Relaxed structures: Sr2ZrTiO6

The amount of N in Sr2ZrTiO6 was varied, by putting it in place of one O atom (4-fold site) in cells of 20 and 10 atoms. In each cell the atoms and the lattice relaxed.

N substituting for O (4-fold site) in Sr2ZrTiO6 (I4/m), 8.33% N, spin-polarized, relaxed in PBEsol (VASP):
20
Lattice="-0.0302 5.6374 0 5.6475 -0.0302 0 0 0 -8.1024" pbc="T T T"
Sr 2.858 -0.004 -6.089
Sr 0.002 2.807 -6.112
O -0.011 5.622 -6.141
O 2.758 2.851 -6.031
O 1.712 1.169 -4.051
N 4.366 1.641 -4.051
Ti 2.8 2.816 -4.051
O 1.111 3.872 -4.051
O 3.903 4.42 -4.051
Zr 0.003 5.597 -4.051
O 2.758 2.851 -2.071
Sr 2.858 -0.004 -2.014
Sr 0.002 2.807 -1.991
O -0.011 5.622 -1.962
O 4.045 1.131 0
O 1.121 1.613 0
Zr 2.817 2.814 0
O 4.507 4.015 0
O 1.601 4.525 0
Ti 0.001 5.632 0

N substituting for O (4-fold site) in Sr2ZrTiO6 (I4/m), 16.7% N, spin-polarized, relaxed in PBEsol (VASP):
10
Lattice="-5.6978 0.0562 0 -0.0561 5.6688 0 -2.8208 -2.8063 -4.0441" pbc="T T T"
O -2.901 2.884 -2.077
Sr -2.792 0.042 -2.046
O -5.722 0.078 -1.967
Sr -5.669 2.904 -1.998
Ti -5.685 0.075 0
O -1.678 1.131 0
O -4.573 1.657 0
Zr -2.832 2.84 0
O -1.184 4.064 0
N -4.197 4.531 0
